Relaxed structures: MgZnO2

A uniaxial stress strained MgZnO2 along [11-20]. Positive strain is tensile. The atoms and the rest of the lattice relaxed, so that the only stress is the imposed one.

MgZnO2 (P3m1), relaxed in PBE (VASP):
{"group": "P3m1", "cell": {"a": 3.297, "c": 15.657}, "sites": [["Mg", "1a", 0, 0, 0.0011], ["Mg", "1a", 0, 0, 0.3314], ["Mg", "1b", "1/3", "2/3", 0.1661], ["O", "1a", 0, 0, 0.1286], ["O", "1a", 0, 0, 0.4594], ["O", "1a", 0, 0, 0.7975], ["O", "1b", "1/3", "2/3", 0.2936], ["O", "1b", "1/3", "2/3", 0.6289], ["O", "1b", "1/3", "2/3", 0.9658], ["Zn", "1a", 0, 0, 0.6683], ["Zn", "1b", "1/3", "2/3", 0.4998], ["Zn", "1b", "1/3", "2/3", 0.8371]]}

MgZnO2 (P3m1), -0.75% uniaxial strain along [11-20], relaxed in PBE (VASP):
{"group": "Cm", "cell": {"a": 5.728, "b": 3.273, "c": 15.693, "beta": 90.0}, "sites": [["Mg", "2a", 0.0006, 0, 0.1663], ["Mg", "2a", 0.3328, 0, 0.0013], ["Mg", "2a", 0.3329, 0, 0.3316], ["O", "2a", 0.001, 0, 0.9656], ["O", "2a", 0.001, 0, 0.2934], ["O", "2a", 0.001, 0, 0.6287], ["O", "2a", 0.3321, 0, 0.4592], ["O", "2a", 0.3323, 0, 0.7973], ["O", "2a", 0.3325, 0, 0.1285], ["Zn", "2a", 0.0005, 0, 0.5], ["Zn", "2a", 0.0007, 0, 0.8373], ["Zn", "2a", 0.3326, 0, 0.6684]]}

MgZnO2 (P3m1), -1.5% uniaxial strain along [11-20], relaxed in PBE (VASP):
{"group": "Cm", "cell": {"a": 5.744, "b": 3.248, "c": 15.728, "beta": 90.01}, "sites": [["Mg", "2a", 0.0013, 0, 0.1665], ["Mg", "2a", 0.3322, 0, 0.0014], ["Mg", "2a", 0.3324, 0, 0.3318], ["O", "2a", 0.0019, 0, 0.9654], ["O", "2a", 0.002, 0, 0.2933], ["O", "2a", 0.002, 0, 0.6285], ["O", "2a", 0.331, 0, 0.459], ["O", "2a", 0.3312, 0, 0.7971], ["O", "2a", 0.3316, 0, 0.1283], ["Zn", "2a", 0.001, 0, 0.5002], ["Zn", "2a", 0.0014, 0, 0.8375], ["Zn", "2a", 0.3319, 0, 0.6686]]}

MgZnO2 (P3m1), -2.25% uniaxial strain along [11-20], relaxed in PBE (VASP):
{"group": "Cm", "cell": {"a": 5.76, "b": 3.223, "c": 15.763, "beta": 90.01}, "sites": [["Mg", "2a", 0.0019, 0, 0.1667], ["Mg", "2a", 0.3317, 0, 0.0016], ["Mg", "2a", 0.332, 0, 0.3319], ["O", "2a", 0.0029, 0, 0.9652], ["O", "2a", 0.003, 0, 0.6283], ["O", "2a", 0.003, 0, 0.2931], ["O", "2a", 0.3298, 0, 0.4588], ["O", "2a", 0.3301, 0, 0.7969], ["O", "2a", 0.3308, 0, 0.1281], ["Zn", "2a", 0.0016, 0, 0.5004], ["Zn", "2a", 0.002, 0, 0.8377], ["Zn", "2a", 0.3312, 0, 0.6688]]}

MgZnO2 (P3m1), -2.25% uniaxial strain along [11-20], other dimensions held, relaxed in PBE (VASP):
{"group": "Cm", "cell": {"a": 5.711, "b": 3.223, "c": 15.657, "beta": 90.0}, "sites": [["Mg", "2a", 0.0014, 0, 0.8334], ["Mg", "2a", 0.3321, 0, 0.9984], ["Mg", "2a", 0.3323, 0, 0.6683], ["O", "2a", 0.0021, 0, 0.0345], ["O", "2a", 0.0022, 0, 0.7068], ["O", "2a", 0.0023, 0, 0.3717], ["O", "2a", 0.3307, 0, 0.5413], ["O", "2a", 0.3309, 0, 0.203], ["O", "2a", 0.3315, 0, 0.8717], ["Zn", "2a", 0.0011, 0, 0.4998], ["Zn", "2a", 0.0014, 0, 0.1623], ["Zn", "2a", 0.3319, 0, 0.3313]]}
